Relaxed structures: MgZnGa

One point defect at a time was put into MgZnGa: Ga vacancy; Ar interstitial. The perfect cell has 24 atoms. Its lattice was held, and the atoms relaxed.

MgZnGa (C2/m), relaxed in r2SCAN:
{"group": "C2/m", "cell": {"a": 9.81, "b": 4.24, "c": 6.56, "beta": 129.79}, "sites": [["Ga", "4i", 0.1626, 0.5, 0.2051], ["Mg", "4i", 0.0449, 0, 0.7937], ["Zn", "4i", 0.1625, 0.5, 0.6167]]}

MgZnGa (C2/m), relaxed in PBEsol:
{"group": "C2/m", "cell": {"a": 9.917, "b": 4.259, "c": 6.483, "beta": 130.46}, "sites": [["Ga", "4i", 0.1641, 0.5, 0.2103], ["Mg", "4i", 0.0466, 0, 0.7948], ["Zn", "4i", 0.1609, 0.5, 0.6181]]}

A neutral Ar interstitial in MgZnGa (C2/m), 24-atom cell, relaxed in r2SCAN:
25
Lattice="-4.3189 4.2405 4.9381 4.3189 4.2405 -4.9381 -5.8602 -4.2405 -4.7496" pbc="T T T"
Mg -2.627 0.186 -8.237
Zn -2.916 2.041 -6.245
Mg -0.182 2.247 -6.182
Mg -4.792 -0.042 -5.901
Ga -1.783 -0.077 -5.526
Ga -5.035 -2.16 -4.157
Ga 0.35 4.104 -3.879
Ga -5.352 2.052 -3.769
Mg -2.536 1.955 -3.533
Mg -6.881 -0.2 -3.101
Zn -4.102 -0.083 -3.123
Zn -4.078 4.225 -2.906
Ar -0.238 1.049 -2.765
Zn -1.556 4.184 -2.188
Zn -7.316 2.052 -1.471
Ga -0.696 6.443 -1.318
Zn -2.451 -0.143 -1.147
Mg -4.475 1.808 -1.044
Mg -8.943 -0.176 -0.683
Ga -1.627 2.211 -0.456
Ga -3.322 4.215 -0.278
Ga -6.282 -0.076 -0.129
Zn -2.297 6.339 0.735
Mg -6.491 2.307 1.354
Zn -3.26 2.251 1.715

A neutral Ar interstitial in MgZnGa (C2/m), 24-atom cell, relaxed in PBEsol:
25
Lattice="-4.1923 4.2587 4.9453 4.1923 4.2587 -4.9453 -5.787 -4.2587 -4.8427" pbc="T T T"
Mg -2.659 0.195 -8.278
Zn -3.09 2.074 -6.347
Mg -0.255 2.269 -6.255
Mg -4.805 -0.135 -5.993
Ga -1.852 -0.037 -5.552
Ga -4.911 -2.157 -4.152
Ga 0.224 4.076 -3.941
Ga -5.236 2.057 -3.85
Mg -2.431 2.061 -3.681
Mg -6.768 -0.191 -3.208
Zn -3.913 -0.059 -3.198
Zn -4.016 4.247 -2.933
Ar -0.237 0.998 -2.76
Zn -1.572 4.152 -2.171
Zn -7.168 2.089 -1.567
Ga -0.676 6.393 -1.312
Mg -4.331 1.834 -1.153
Zn -2.366 -0.169 -1.125
Mg -8.884 -0.112 -0.709
Ga -1.53 2.206 -0.44
Ga -6.205 -0.025 -0.345
Ga -3.29 4.257 -0.27
Zn -2.236 6.385 0.754
Mg -6.247 2.26 1.303
Zn -3.256 2.244 1.606
